Relaxed structures: Mo4SSeTe6

One point defect at a time was put into Mo4SSeTe6: Te vacancy (site 3 of 6); S-on-Te antisite (site 4 of 6); Te vacancy (site 6 of 6). The perfect cell has 36 atoms. Its lattice was held, and the atoms relaxed.

A neutral Te vacancy (site 3 of 6) in Mo4SSeTe6 (P3m1), 36-atom cell, relaxed in rev-vdW-DF2 (VASP):
{"group": "P31m", "cell": {"a": 5.988, "c": 27.443}, "sites": [["Mo", "1a", 0, 0, 0.3879], ["Mo", "1a", 0, 0, 0.8657], ["Mo", "2b", "1/3", "2/3", 0.3873], ["Mo", "2b", "1/3", "2/3", 0.8658], ["Mo", "3c", 0, 0.6535, 0.1271], ["Mo", "3c", 0, 0.6667, 0.6213], ["S", "3c", 0, 0.6661, 0.44], ["Se", "3c", 0, 0.6664, 0.807], ["Te", "1a", 0, 0, 0.0642], ["Te", "1a", 0, 0, 0.5542], ["Te", "1a", 0, 0, 0.6886], ["Te", "2b", "1/3", "2/3", 0.059], ["Te", "2b", "1/3", "2/3", 0.1958], ["Te", "2b", "1/3", "2/3", 0.5542], ["Te", "2b", "1/3", "2/3", 0.6886], ["Te", "3c", 0, 0.6672, 0.9335], ["Te", "3c", 0, 0.6682, 0.3193]]}

A neutral S-on-Te antisite (site 4 of 6) in Mo4SSeTe6 (P3m1), 36-atom cell, relaxed in rev-vdW-DF2 (VASP):
{"group": "P31m", "cell": {"a": 5.988, "c": 27.443}, "sites": [["Mo", "1a", 0, 0, 0.3888], ["Mo", "1a", 0, 0, 0.8656], ["Mo", "2b", "1/3", "2/3", 0.3885], ["Mo", "2b", "1/3", "2/3", 0.8657], ["Mo", "3c", 0, 0.6666, 0.1268], ["Mo", "3c", 0, 0.6805, 0.6195], ["S", "1a", 0, 0, 0.5662], ["S", "3c", 0, 0.6671, 0.4409], ["Se", "3c", 0, 0.6662, 0.8069], ["Te", "1a", 0, 0, 0.0595], ["Te", "1a", 0, 0, 0.194], ["Te", "1a", 0, 0, 0.6904], ["Te", "2b", "1/3", "2/3", 0.0595], ["Te", "2b", "1/3", "2/3", 0.194], ["Te", "2b", "1/3", "2/3", 0.553], ["Te", "2b", "1/3", "2/3", 0.6855], ["Te", "3c", 0, 0.6668, 0.9333], ["Te", "3c", 0, 0.6669, 0.3205]]}

A neutral Te vacancy (site 6 of 6) in Mo4SSeTe6 (P3m1), 36-atom cell, relaxed in rev-vdW-DF2 (VASP):
{"group": "P31m", "cell": {"a": 5.988, "c": 27.443}, "sites": [["Mo", "1a", 0, 0, 0.1258], ["Mo", "1a", 0, 0, 0.6233], ["Mo", "2b", "1/3", "2/3", 0.1254], ["Mo", "2b", "1/3", "2/3", 0.6234], ["Mo", "3c", 0, 0.333, 0.8663], ["Mo", "3c", 0, 0.3333, 0.3868], ["S", "1a", 0, 0, 0.4395], ["S", "2b", "1/3", "2/3", 0.4395], ["Se", "1a", 0, 0, 0.8095], ["Se", "2b", "1/3", "2/3", 0.8077], ["Te", "1a", 0, 0, 0.3186], ["Te", "2b", "1/3", "2/3", 0.3186], ["Te", "2b", "1/3", "2/3", 0.9345], ["Te", "3c", 0, 0.3323, 0.0582], ["Te", "3c", 0, 0.333, 0.6905], ["Te", "3c", 0, 0.3335, 0.556], ["Te", "3c", 0, 0.3338, 0.1927]]}
